Relaxed structures: Cs2AuCuO4

In Cs2AuCuO4, every Cs atom was replaced by Na, K or Rb. Each began in the structure of Cs2AuCuO4, and the atoms and the lattice relaxed within its symmetry.

Rb2AuCuO4 (Amm2), held on the lattice of Cs2AuCuO4, relaxed in PBEsol (ABINIT) (doubtful):
{"group": "Amm2", "cell": {"a": 5.77, "b": 5.234, "c": 12.108}, "sites": [["Au", "2a", 0, 0, 0.9978], ["Cu", "2b", 0.5, 0, 0.0008], ["O", "4c", 0.2664, 0, 0.1035], ["O", "4c", 0.2726, 0, 0.8951], ["Rb", "2a", 0, 0, 0.6951], ["Rb", "2b", 0.5, 0, 0.3091]]}
